Ti4V4CN7 (Amm2)

The starting structure is that of TiN (Fm-3m), with 1/8 of the N replaced by C and 1/2 of the Ti replaced by V in one ordered arrangement.

How was it computed?
We optimised the atoms and lattice with plane-wave PBEsol in GPAW, keeping the symmetry. For comparison we relaxed it with the machine-learned potential MACE-MPA-0.

Computing times, on virtual CPUs of a shared server
Method | k-points | One run
PBEsol (GPAW) | 7×5×5 | 9.6 min on 8 CPUs
r2SCAN+rVV10 (VASP) | 7×5×5 | not given
MACE-MPA-0 | n/a | 1.3 s on 1 CPU
One run is the wall time to compute the 16-atom cell from scratch, at fixed geometry with those k-points, plus any analysis of its bands, orbitals and charges, which differs between methods.

The formation energy's elemental references include diamond-cubic C. The spins were started parallel, and another order may lie lower.

What does the calculation predict?
Property | Method and value
Formation energy (eV/atom) | PBEsol gives −1.397, MACE-MPA-0 gives −1.338
Spin moment per atom (μB) | PBEsol gives 0.10
Volume per atom (Å³) | PBEsol gives 9.01, MACE-MPA-0 gives 9.08
Bulk modulus (GPa) | MACE-MPA-0 gives 264

It has no band gap in PBEsol, and the states at the Fermi level are mainly V d and Ti d. With 10×7×7 k-points in place of 7×5×5, PBEsol converged to another spin state.

What is known of its stability?
At 0 K, MACE-MPA-0 finds no imaginary vibration in a supercell of 32 atoms.

Where are the atoms?
data_Ti4V4CN7
_symmetry_space_group_name_H-M 'Amm2'
_symmetry_Int_Tables_number 38
_cell_length_a 4.161
_cell_length_b 8.32
_cell_length_c 8.33
_cell_angle_alpha 90
_cell_angle_beta 90
_cell_angle_gamma 90
loop_
_atom_site_label
_atom_site_fract_x
_atom_site_fract_y
_atom_site_fract_z
C1 0 0 0.2508
N1 0.5 0.2513 0.253
N2 0.5 0 0.9967
N3 0 0.2516 0.0004
N4 0.5 0 0.4993
N5 0 0 0.7478
Ti1 0 0 0.0025
Ti2 0 0.2522 0.2501
Ti3 0.5 0 0.2511
V1 0.5 0.2556 0.0047
V2 0 0 0.4933
V3 0.5 0 0.742